Relaxed structures: Rb2BaO2

In Rb2BaO2, one O atom in 14 was replaced by N, F or Cl. All runs used one cell of 35 atoms, in which the atoms and the lattice relaxed.

Rb2BaO2 (C2/m), relaxed in PBEsol:
{"group": "C2/m", "cell": {"a": 6.884, "b": 3.977, "c": 10.293, "beta": 94.71}, "sites": [["Ba", "2a", 0, 0, 0], ["O", "4i", 0.1484, 0.5, 0.8519], ["Rb", "4i", 0.2018, 0.5, 0.2849]]}

N substituting for O in Rb2BaO2 (C2/m), 1 in 14, spin-polarized, relaxed in PBEsol:
35
Lattice="10.3069 2.0351 0.018 6.8318 -7.9368 0.1101 -2.555 2.0892 -11.4644" pbc="T T T"
Ba 4.331 -1.863 -11.394
Ba 4.295 2.087 -11.433
Ba 11.152 -1.822 -11.329
O 3.148 -3.845 -9.876
O 9.994 -3.814 -9.864
O 6.569 -1.849 -9.885
O 10.015 0.127 -9.891
O 3.135 0.157 -9.914
O 6.571 2.117 -9.928
N -0.324 2.022 -9.849
Rb 1.986 -1.826 -8.462
Rb 5.415 0.147 -8.468
Rb 2.085 2.155 -8.49
Rb 5.382 -3.758 -8.414
Rb 12.303 -3.794 -8.41
Rb 8.841 -1.856 -8.433
Rb 8.747 1.938 -8.373
Rb 9.148 -3.96 -2.91
Rb 5.722 -1.963 -2.916
Rb 12.567 -1.962 -2.897
Rb 2.297 -0.008 -2.924
Rb 9.188 -0.004 -2.929
Rb 12.661 -5.956 -2.829
Rb 5.71 -5.897 -2.832
O 11.464 -3.964 -1.465
O 8.012 -1.968 -1.483
O 4.599 0.038 -1.5
O 11.449 0.033 -1.459
O 7.986 -5.92 -1.419
O 14.976 -5.904 -1.363
O 4.507 -3.886 -1.404
Ba 10.329 -5.843 0.004
Ba 3.437 -2.035 0.009
Ba 10.285 -1.925 0.044
Ba 10.246 2.023 -0.01

N substituting for O in Rb2BaO2 (C2/m), 1 in 14, spin-polarized, relaxed in r2SCAN:
35
Lattice="10.4241 2.036 0.0313 6.9255 -8.0204 0.1074 -2.5983 2.0922 -12.0375" pbc="T T T"
Ba 11.277 -1.884 -11.913
O 3.152 0.138 -10.462
O 6.666 2.126 -10.474
O 3.19 -3.907 -10.431
O 10.099 -3.898 -10.418
O 6.639 -1.915 -10.433
O 10.121 0.118 -10.437
N -0.317 2.058 -10.25
Rb 12.441 -3.868 -8.956
Rb 1.996 -1.87 -9.019
Rb 8.943 -1.914 -8.985
Rb 5.472 0.12 -9.034
Rb 2.183 2.148 -8.985
Rb 5.396 -3.755 -8.919
Rb 8.804 1.865 -8.869
Rb 5.803 -1.991 -2.955
Rb 9.288 -0.018 -2.952
Rb 5.782 -5.963 -2.887
Rb 12.801 -6.039 -2.869
Rb 9.265 -4.008 -2.936
Rb 12.712 -2.006 -2.915
Rb 2.336 -0.013 -2.946
O 11.596 -4.023 -1.465
O 8.111 -1.997 -1.496
O 4.646 0.014 -1.495
O 11.586 0.023 -1.453
O 8.088 -6 -1.438
O 15.13 -5.976 -1.394
O 4.579 -3.952 -1.447
Ba 10.468 -5.898 -0.003
Ba 3.51 -2.093 -0.019
Ba 10.411 -1.949 0.043
Ba 6.919 -0.011 0.02
Ba 17.246 -5.99 0.076
Ba 6.978 -4.008 0.051

F substituting for O in Rb2BaO2 (C2/m), 1 in 14, spin-polarized, relaxed in PBEsol:
35
Lattice="10.3054 1.9828 0.0441 6.8701 -7.93 0.0236 -2.5692 1.9769 -11.5989" pbc="T T T"
Ba 11.171 -1.987 -11.532
O 3.174 -3.993 -10.072
O 3.121 0.021 -10.056
O 9.989 -3.982 -10.04
O 6.576 -2.026 -10.045
O 10.025 0.026 -10.039
O 6.623 1.987 -10.04
F -0.286 1.975 -9.909
Rb 12.304 -3.974 -8.592
Rb 5.391 -3.913 -8.599
Rb 2.003 -1.99 -8.633
Rb 8.866 -1.987 -8.604
Rb 5.434 -0.009 -8.632
Rb 8.84 1.909 -8.581
Rb 2.071 1.983 -8.608
Rb 5.743 -1.971 -2.952
Rb 12.647 -5.965 -2.913
Rb 5.735 -5.901 -2.944
Rb 9.156 -3.965 -2.939
Rb 12.575 -2.005 -2.912
Rb 2.302 0.003 -2.936
Rb 9.178 -0.008 -2.936
O 11.451 -4.009 -1.459
O 4.55 -3.937 -1.481
O 8.022 -1.981 -1.491
O 4.584 0.005 -1.463
O 8.021 -5.951 -1.449
O 14.933 -5.93 -1.442
O 11.461 0.002 -1.438
Ba 3.484 -2.069 -0.058
Ba 10.357 -5.86 -0.033
Ba 17.075 -5.946 -0.005
Ba 6.897 -3.975 0.017
Ba 10.3 -1.953 0.031
Ba 6.848 -0.02 0.019

F substituting for O in Rb2BaO2 (C2/m), 1 in 14, spin-polarized, relaxed in r2SCAN:
35
Lattice="10.4025 2.0021 0.0531 6.9373 -8.0204 0.0306 -2.6023 2.0012 -12.1363" pbc="T T T"
Ba 11.269 -2.012 -12.057
O 3.197 -4.038 -10.582
O 6.63 -2.05 -10.55
O 3.14 0.022 -10.566
O 10.074 -4.028 -10.546
O 10.112 0.026 -10.545
O 6.677 2.01 -10.547
F -0.3 2 -10.441
Rb 5.436 -3.963 -9.113
Rb 12.404 -4.021 -9.093
Rb 2.013 -2.015 -9.143
Rb 8.943 -2.005 -9.108
Rb 5.475 -0.007 -9.139
Rb 8.917 1.935 -9.092
Rb 2.071 2.007 -9.127
Rb 5.794 -5.969 -2.957
Rb 5.802 -1.992 -2.967
Rb 2.327 0.001 -2.953
Rb 12.772 -6.037 -2.923
Rb 9.248 -4.011 -2.95
Rb 12.693 -2.032 -2.921
Rb 9.269 -0.013 -2.947
O 8.1 -6.02 -1.46
O 11.561 -4.055 -1.467
O 4.597 -3.982 -1.5
O 8.099 -2.006 -1.5
O 4.627 0.003 -1.475
O 15.075 -6.001 -1.448
O 11.571 0 -1.442
Ba 3.52 -2.097 -0.057
Ba 17.237 -6.017 0.01
Ba 10.458 -5.926 -0.024
Ba 6.964 -4.02 0.025
Ba 10.398 -1.978 0.043
Ba 6.913 -0.021 0.027

Cl substituting for O in Rb2BaO2 (C2/m), 1 in 14, spin-polarized, relaxed in PBEsol:
35
Lattice="10.3839 1.999 0.0305 6.9216 -7.9905 -0.0008 -2.5686 1.9725 -11.6283" pbc="T T T"
O 3.19 -3.976 -10.178
O 10.162 -4.039 -10.16
O 6.658 -2.014 -10.138
O 10.082 -0.058 -10.145
O 3.207 -0.037 -10.142
O 6.646 1.967 -10.131
Cl 6.656 -6.024 -9.386
Rb 12.528 -3.973 -8.707
Rb 8.954 -2.146 -8.711
Rb 1.942 -1.966 -8.73
Rb 5.501 -0.03 -8.745
Rb 5.213 -3.549 -8.508
Rb 8.686 1.482 -8.484
Rb 2.598 1.976 -8.5
Rb 5.775 -5.944 -2.965
Rb 9.223 -4.003 -2.986
Rb 5.77 -1.954 -2.989
Rb 9.259 -0.004 -2.977
Rb 12.728 -6.013 -2.949
Rb 12.657 -2.009 -2.939
Rb 2.322 0.004 -2.929
O 8.081 -1.992 -1.577
O 8.088 -6.012 -1.481
O 15.056 -5.979 -1.511
O 4.585 -3.95 -1.535
O 11.521 -4.039 -1.508
O 4.589 0.004 -1.453
O 11.556 0.026 -1.449
Ba 17.172 -5.993 -0.061
Ba 10.449 -5.875 -0.073
Ba 6.954 -4.005 -0.059
Ba 3.531 -2.115 -0.082
Ba 13.844 -3.995 0.013
Ba 10.378 -1.964 -0.041
Ba 6.898 -0.02 -0.045

Cl substituting for O in Rb2BaO2 (C2/m), 1 in 14, spin-polarized, relaxed in r2SCAN:
35
Lattice="10.4847 2.0178 0.0302 6.9922 -8.0832 -0.0032 -2.5927 1.9937 -11.9866" pbc="T T T"
O 10.27 -4.088 -10.504
O 3.22 -4.024 -10.524
O 6.733 -2.034 -10.477
O 10.184 -0.069 -10.493
O 3.242 -0.05 -10.479
O 6.704 1.984 -10.466
Cl 6.722 -6.094 -9.697
Rb 9.049 -2.176 -9.052
Rb 1.959 -1.996 -9.068
Rb 5.555 -0.037 -9.082
Rb 12.654 -4.02 -9.048
Rb 5.256 -3.574 -8.843
Rb 8.766 1.472 -8.82
Rb 2.643 1.993 -8.836
Rb 12.855 -6.088 -2.972
Rb 5.838 -6.011 -2.99
Rb 9.309 -4.054 -3.011
Rb 5.824 -1.976 -3.014
Rb 12.78 -2.031 -2.961
Rb 9.36 -0.007 -3
Rb 2.342 0.002 -2.949
O 4.634 -3.994 -1.56
O 8.16 -2.018 -1.603
O 8.17 -6.085 -1.496
O 15.205 -6.054 -1.54
O 11.632 -4.089 -1.539
O 4.633 0.005 -1.471
O 11.67 0.025 -1.46
Ba 17.338 -6.065 -0.062
Ba 10.555 -5.941 -0.076
Ba 7.021 -4.051 -0.063
Ba 3.568 -2.143 -0.082
Ba 6.968 -0.022 -0.05
Ba 13.981 -4.045 0.004
Ba 10.478 -1.992 -0.045
